V3Mo3N4 (P4mm)

This crystal was modelled from Nb3Mo3N4 (P4mm; itself made from Ta3Mo3N4 by substitution) by replacing Nb by V.

Method
Structure relaxed by PBEsol in our DFT code. Relaxed separately: the hybrid HSE06 (our DFT code) and the machine-learned potential PET-OMat-S.

Computing times, on virtual CPUs of a shared AMD EPYC server
Method | k-points | One run
PBEsol (our DFT code) | 11×11×3 | 27 s on 1 CPU
r2SCAN (VASP) | 11×11×3 | not given
HSE06 (our DFT code) | 10×10×3 | 58 s on 4 CPUs
PET-OMat-S | n/a | under 1 s on 1 CPU
One run is the wall time to compute the 10-atom cell from scratch, at fixed geometry with those k-points, plus any analysis of its bands, orbitals and charges, which differs between methods.

HSE06 tends to make a metal's bands too wide and its moments too large, so a GGA is often nearer to measurement. The density of states is a broadened average over interpolated bands, and can be 20% or more from the value at the Fermi level itself.

Structure
{"space_group": "P4mm (No. 99)", "abc_angstrom": [2.879, 2.879, 12.254], "angles": [90, 90, 90], "sites": [["N", "1b", 0.5, 0.5, 0.3287], ["N", "1a", 0, 0, 0.8267], ["N", "1a", 0, 0, 0.1754], ["N", "1b", 0.5, 0.5, 0.6725], ["V", "1a", 0, 0, 0.6574], ["V", "1a", 0, 0, 0.3505], ["V", "1b", 0.5, 0.5, 0.8399], ["Mo", "1a", 0, 0, 0.9968], ["Mo", "1b", 0.5, 0.5, 0.5019], ["Mo", "1b", 0.5, 0.5, 0.1501]]}

Properties
Property | Method and value
Formation energy (eV/atom) | PBEsol gives −0.832, HSE06 gives −0.715, PET-OMat-S gives −0.689
Volume per atom (Å³) | PBEsol gives 10.15, HSE06 gives 10.11, PET-OMat-S gives 10.51
Bulk modulus (GPa) | PET-OMat-S gives 278
Density of states at E_F (states/eV per atom) | PBEsol gives 0.45, HSE06 gives 0.30

It has no band gap in PBEsol, and the states at the Fermi level are mainly V d and Mo d. It has none in HSE06 either.

Stability
At 0 K, PET-OMat-S finds a vibration that is very soft or unstable.